Orthorhombic ZrScN2 from first principles

ZrScN2 was built from ZrN (Fm-3m) by making a 2 + 2 superlattice of Zr and Sc (110) planes.

PBEsol: plane-wave DFT, gave the structure
PET-OMat-S: machine-learned potential, relaxed for itself
r2SCAN: meta-GGA DFT, relaxed for itself

Computing times, on virtual CPUs of a shared Intel Xeon (Granite Rapids) server
Method | k-points | One run
PBEsol | 11×8×6 | 62 s on 1 CPU
r2SCAN | 11×8×6 | 2.3 min on 1 CPU
PET-OMat-S | n/a | under 1 s on 1 CPU
One run is the wall time to compute the 8-atom cell from scratch, at fixed geometry with those k-points, plus any analysis of its bands, orbitals and charges, which differs between methods.

The density of states is a broadened average over interpolated bands, and can be 20% or more from the value at the Fermi level itself.

The crystal is orthorhombic (Pmmn). Its primitive cell in POSCAR format:
ZrScN2
1.0
3.1868 0 0
0 4.5096 0
0 0 6.3726
N Sc Zr
4 2 2
Direct
0 0 0.0004
0 0 0.4969
0.5 0.5 0.2496
0.5 0.5 0.7531
0 0.5 0.0027
0.5 0 0.2473
0 0.5 0.4984
0.5 0 0.7516

Property | Method and value
Formation energy (eV/atom) | PBEsol gives −2.047, PET-OMat-S gives −1.934, r2SCAN gives −2.109
Volume per atom (Å³) | PBEsol gives 11.45, PET-OMat-S gives 11.81, r2SCAN gives 11.70
Bulk modulus (GPa) | PBEsol gives 242, PET-OMat-S gives 215, r2SCAN gives 238
Density of states within 0.4 eV of E_F (states/eV per atom) | PBEsol gives 0.22, r2SCAN gives 0.21
Shear modulus (GPa) | PBEsol gives 179, PET-OMat-S gives 152, r2SCAN gives 178
Debye temperature from elasticity (K) | PBEsol gives 800, PET-OMat-S gives 741, r2SCAN gives 801

It has no band gap in PBEsol, and the states at the Fermi level are mainly Zr d, Sc d and N p.

At 0 K, PBEsol finds no imaginary vibration at the zone centre.